Relaxed structures: Ir2P

Films of Ir2P with (111) faces were cut to different thicknesses. Each has the bulk's composition, and bare surfaces. The in-plane lattice was held at the bulk's, and all atoms relaxed.

The (111) surface of Ir2P (Fm-3m), 19.4 Å film, relaxed in PBE (VASP):
18
Lattice="3.9526 0 0 -1.9763 3.4231 0 0 0 30.7438" pbc="T T F"
Ir 0 0 6.604
P 1.976 1.141 7.306
Ir 0 2.282 8.134
Ir 1.976 1.141 9.707
P 0 2.282 10.542
Ir 0 0 11.327
Ir 0 2.282 12.949
P 0 0 13.759
Ir 1.976 1.141 14.562
Ir 0 0 16.181
P 1.976 1.141 16.985
Ir 0 2.282 17.794
Ir 1.976 1.141 19.416
P 0 2.282 20.202
Ir 0 0 21.037
Ir 0 2.282 22.609
P 0 0 23.437
Ir 1.976 1.141 24.14
